Relaxed structures: In4Se3S

The S and Se atoms of In4Se3S were arranged in different patterns on the sites that they share. All patterns used one cell of 16 atoms with 8 of these sites, and the atoms and the lattice relaxed.

In4Se3S (P-6m2), relaxed in PBE+D3(BJ) (GPAW):
{"group": "P-6m2", "cell": {"a": 3.983, "c": 33.112}, "sites": [["In", "2g", 0, 0, 0.2043], ["In", "2g", 0, 0, 0.2882], ["In", "2i", "2/3", "1/3", 0.0422], ["In", "2i", "2/3", "1/3", 0.458], ["S", "2g", 0, 0, 0.0759], ["Se", "2g", 0, 0, 0.4185], ["Se", "2i", "2/3", "1/3", 0.1648], ["Se", "2i", "2/3", "1/3", 0.3278]]}

In4Se3S (P-3m1), P-3m1 order with 0% unlike pairs, relaxed in PBE+D3(BJ) (GPAW):
{"group": "P-3m1", "cell": {"a": 3.983, "c": 33.085}, "sites": [["In", "2d", "1/3", "2/3", 0.331], ["In", "2d", "1/3", "2/3", 0.4151], ["In", "2d", "1/3", "2/3", 0.8388], ["In", "2d", "1/3", "2/3", 0.9231], ["S", "2d", "1/3", "2/3", 0.0433], ["Se", "2d", "1/3", "2/3", 0.2008], ["Se", "2d", "1/3", "2/3", 0.5454], ["Se", "2d", "1/3", "2/3", 0.7085]]}
